Mg2ZnCdO4 (I-4)

This crystal was built from MgCdO2 (I-42d) by replacing 50% of the Cd by Zn in an ordered pattern.

Our DFT code relaxed the cell in HSE06, with our DFT code's soft PAW datasets, plane waves to 420 eV, Gaussian smearing of 0.02 eV. That geometry also served for PBEsol+U (Quantum ESPRESSO; U = 6 eV on Zn 3d with ortho-atomic projectors). A copy was also relaxed with r2SCAN (our DFT code) and the machine-learned potential MACE-MPA-0.

Computing times, on virtual CPUs of a shared AMD EPYC server
Method | k-points | One run
HSE06 (our DFT code) | 8×8×8 | 1.7 min on 6 CPUs
r2SCAN (our DFT code) | 8×8×8 | 74 s on 1 CPU
PBEsol+U (Quantum ESPRESSO) | 8×8×8 | not given
LAK (VASP) | 8×8×8 | not given
MGGAC (VASP) | 8×8×8 | not given
TPSSh (VASP) | 4×4×4 | not given
HSE06+BSE (VASP) | 8×8×8 | not given
MACE-MPA-0 | n/a | under 1 s on 1 CPU
One run is the wall time to compute the 8-atom cell from scratch, at fixed geometry with those k-points, plus any analysis of its bands, orbitals and charges, which differs between methods. Semilocal runs correct the energies, forces and stresses of TPSSh (VASP) for a coarse k-mesh, and a single run's time leaves them out. The time of a method with +BSE in its name includes its semilocal bands and screening, but not the run whose gap it borrows.

Property | Method and value
Band gap (eV) | HSE06 gives 3.13, r2SCAN gives 2.03, PBEsol+U gives 1.64
Formation energy (eV/atom) | HSE06 gives −1.969, r2SCAN gives −2.107, MACE-MPA-0 gives −2.044
Volume per atom (Å³) | HSE06 gives 12.84, r2SCAN gives 12.80, MACE-MPA-0 gives 13.30
Bulk modulus (GPa) | MACE-MPA-0 gives 101
Harmonic-mean electron mass (m_e) | r2SCAN gives 0.285
Harmonic-mean hole mass (m_e) | r2SCAN gives 1.14
Shear modulus (GPa) | MACE-MPA-0 gives 35
Debye temperature from elasticity (K) | MACE-MPA-0 gives 390

In HSE06 the gap is direct. Excitons were added by the Bethe-Salpeter equation (HSE06+BSE, in VASP), on r2SCAN bands moved rigidly to the gap of HSE06. The equation's k-mesh and limited bands can put its refractive index 5% off, or 10% near the absorption edge. HSE06's gap is often 1 to 3 eV too narrow in a wide-gap crystal, and about 1 eV in a thin film, which puts the excitons too low by as much, and an index up to 15% too high. In HSE06+BSE, the mean refractive index at 589 nm is 2.09.

At 0 K, HSE06 finds no imaginary vibration at the zone centre. Its HSE06 energy of mixing from MgCdO2 and MgZnO2 in the I-42d structure is +11 meV/atom.

{"space_group": "I-4 (No. 82)", "abc_angstrom": [4.695, 4.695, 9.319], "angles": [90, 90, 90], "sites": [["O", "8g", 0.2683, 0.2716, 0.3671], ["Mg", "2c", 0, 0.5, 0.25], ["Mg", "2a", 0, 0, 0], ["Zn", "2d", 0.5, 0, 0.25], ["Cd", "2b", 0, 0, 0.5]]}

Mg has 4 O at 1.97 to 1.98 Å; Zn has 4 O at 2.00 Å; Cd has 4 O at 2.18 Å.